Relaxed structures: Ca4PdN2

In Ca4PdN2, one Ca atom in 16 (4-fold site) was replaced by Sr or Ba. All runs used one cell of 28 atoms, in which the atoms and the lattice relaxed.

Ca4PdN2 (Cmcm), relaxed in HSE06:
{"group": "Cmcm", "cell": {"a": 3.694, "b": 12.113, "c": 12.344}, "sites": [["Ca", "4a", 0, 0, 0], ["Ca", "4c", 0, 0.4383, 0.25], ["Ca", "8f", 0, 0.261, 0.5991], ["N", "8f", 0, 0.3632, 0.0701], ["Pd", "4c", 0, 0.1221, 0.25]]}

Ca4PdN2 (Cmcm), relaxed in PBEsol:
{"group": "Cmcm", "cell": {"a": 3.649, "b": 11.963, "c": 12.223}, "sites": [["Ca", "4a", 0, 0, 0], ["Ca", "4c", 0, 0.4391, 0.25], ["Ca", "8f", 0, 0.2621, 0.6004], ["N", "8f", 0, 0.3639, 0.0693], ["Pd", "4c", 0, 0.1217, 0.25]]}

Sr substituting for Ca (4-fold site) in Ca4PdN2 (Cmcm), 1 in 16, relaxed in HSE06:
{"group": "P-1", "cell": {"a": 6.379, "b": 7.439, "c": 12.883, "alpha": 73.22, "beta": 84.79, "gamma": 73.07}, "sites": [["Ca", "1c", 0, 0.5, 0], ["Ca", "2i", 0, 0.2495, 0.5007], ["Ca", "2i", 0.1247, 0.5913, 0.252], ["Ca", "2i", 0.1272, 0.0941, 0.2514], ["Ca", "2i", 0.4764, 0.1823, 0.9003], ["Ca", "2i", 0.4767, 0.6792, 0.9004], ["Ca", "2i", 0.4775, 0.3313, 0.5992], ["Ca", "2i", 0.4775, 0.8309, 0.5987], ["N", "2i", 0.2752, 0.4657, 0.4308], ["N", "2i", 0.2755, 0.9659, 0.4304], ["N", "2i", 0.2786, 0.64, 0.0732], ["N", "2i", 0.2823, 0.1466, 0.0722], ["Pd", "2i", 0.2402, 0.5658, 0.7505], ["Pd", "2i", 0.2402, 0.0645, 0.749], ["Sr", "1a", 0, 0, 0]]}

Sr substituting for Ca (4-fold site) in Ca4PdN2 (Cmcm), 1 in 16, relaxed in PBEsol:
{"group": "P-1", "cell": {"a": 6.301, "b": 7.348, "c": 12.751, "alpha": 73.26, "beta": 85.62, "gamma": 73.07}, "sites": [["Ca", "1c", 0, 0.5, 0], ["Ca", "2i", 0.0001, 0.7502, 0.4993], ["Ca", "2i", 0.1228, 0.8438, 0.7478], ["Ca", "2i", 0.1255, 0.3461, 0.7486], ["Ca", "2i", 0.4741, 0.5796, 0.1009], ["Ca", "2i", 0.4743, 0.0824, 0.1011], ["Ca", "2i", 0.4754, 0.9318, 0.3994], ["Ca", "2i", 0.4754, 0.4308, 0.3999], ["N", "2i", 0.2737, 0.8974, 0.5683], ["N", "2i", 0.274, 0.3971, 0.5688], ["N", "2i", 0.2776, 0.7128, 0.9272], ["N", "2i", 0.2813, 0.2192, 0.9285], ["Pd", "2i", 0.2393, 0.8137, 0.2507], ["Pd", "2i", 0.2395, 0.3165, 0.2495], ["Sr", "1a", 0, 0, 0]]}

Sr substituting for Ca (4-fold site) in Ca4PdN2 (Cmcm), 1 in 16, relaxed in r2SCAN:
{"group": "P-1", "cell": {"a": 6.359, "b": 7.419, "c": 12.831, "alpha": 73.2, "beta": 84.76, "gamma": 73.06}, "sites": [["Ca", "1c", 0, 0.5, 0], ["Ca", "2i", 0.0001, 0.2495, 0.5008], ["Ca", "2i", 0.1208, 0.592, 0.2522], ["Ca", "2i", 0.1234, 0.0951, 0.2515], ["Ca", "2i", 0.4752, 0.68, 0.8995], ["Ca", "2i", 0.4753, 0.1832, 0.8993], ["Ca", "2i", 0.4764, 0.3312, 0.6002], ["Ca", "2i", 0.4764, 0.8307, 0.5997], ["N", "2i", 0.2743, 0.4657, 0.4313], ["N", "2i", 0.2745, 0.966, 0.4308], ["N", "2i", 0.278, 0.6397, 0.0731], ["N", "2i", 0.2818, 0.1472, 0.0719], ["Pd", "2i", 0.2405, 0.0643, 0.749], ["Pd", "2i", 0.2407, 0.5657, 0.7505], ["Sr", "1a", 0, 0, 0]]}

Ba substituting for Ca (4-fold site) in Ca4PdN2 (Cmcm), 1 in 16, relaxed in HSE06:
{"group": "P-1", "cell": {"a": 6.426, "b": 7.498, "c": 12.89, "alpha": 73.09, "beta": 85.98, "gamma": 73.13}, "sites": [["Ba", "1a", 0, 0, 0], ["Ca", "1c", 0, 0.5, 0], ["Ca", "2i", 0.0005, 0.7501, 0.4982], ["Ca", "2i", 0.1266, 0.8422, 0.7458], ["Ca", "2i", 0.1317, 0.3468, 0.7469], ["Ca", "2i", 0.4738, 0.5787, 0.1001], ["Ca", "2i", 0.4746, 0.0846, 0.1002], ["Ca", "2i", 0.4766, 0.4298, 0.4015], ["Ca", "2i", 0.4768, 0.9306, 0.4009], ["N", "2i", 0.2771, 0.3962, 0.5689], ["N", "2i", 0.2775, 0.896, 0.5684], ["N", "2i", 0.2841, 0.7095, 0.9232], ["N", "2i", 0.2928, 0.22, 0.9251], ["Pd", "2i", 0.2348, 0.8137, 0.2519], ["Pd", "2i", 0.2357, 0.3189, 0.2483]]}

Ba substituting for Ca (4-fold site) in Ca4PdN2 (Cmcm), 1 in 16, relaxed in PBEsol:
{"group": "P-1", "cell": {"a": 6.347, "b": 7.404, "c": 12.747, "alpha": 73.13, "beta": 86.07, "gamma": 73.12}, "sites": [["Ba", "1a", 0, 0, 0], ["Ca", "1c", 0, 0.5, 0], ["Ca", "2i", 0.0003, 0.7501, 0.4983], ["Ca", "2i", 0.1242, 0.843, 0.7455], ["Ca", "2i", 0.1297, 0.3475, 0.747], ["Ca", "2i", 0.4708, 0.579, 0.1014], ["Ca", "2i", 0.4726, 0.0842, 0.1018], ["Ca", "2i", 0.4746, 0.4309, 0.4001], ["Ca", "2i", 0.4746, 0.9319, 0.3994], ["N", "2i", 0.2757, 0.397, 0.5681], ["N", "2i", 0.2758, 0.8971, 0.5674], ["N", "2i", 0.2831, 0.709, 0.9234], ["N", "2i", 0.2919, 0.2205, 0.9259], ["Pd", "2i", 0.2337, 0.8139, 0.2509], ["Pd", "2i", 0.2352, 0.3194, 0.2483]]}

Ba substituting for Ca (4-fold site) in Ca4PdN2 (Cmcm), 1 in 16, relaxed in r2SCAN:
{"group": "P-1", "cell": {"a": 6.406, "b": 7.476, "c": 12.839, "alpha": 73.08, "beta": 86.02, "gamma": 73.12}, "sites": [["Ba", "1a", 0, 0, 0], ["Ca", "1c", 0, 0.5, 0], ["Ca", "2i", 0.0005, 0.7501, 0.4981], ["Ca", "2i", 0.1228, 0.843, 0.7455], ["Ca", "2i", 0.1282, 0.3481, 0.7468], ["Ca", "2i", 0.4718, 0.5788, 0.101], ["Ca", "2i", 0.4735, 0.0844, 0.1013], ["Ca", "2i", 0.4755, 0.4305, 0.4006], ["Ca", "2i", 0.4757, 0.9313, 0.4], ["N", "2i", 0.2761, 0.3968, 0.5684], ["N", "2i", 0.2765, 0.8966, 0.5679], ["N", "2i", 0.2837, 0.7089, 0.9231], ["N", "2i", 0.2929, 0.2205, 0.9253], ["Pd", "2i", 0.2348, 0.8133, 0.252], ["Pd", "2i", 0.2362, 0.319, 0.2483]]}
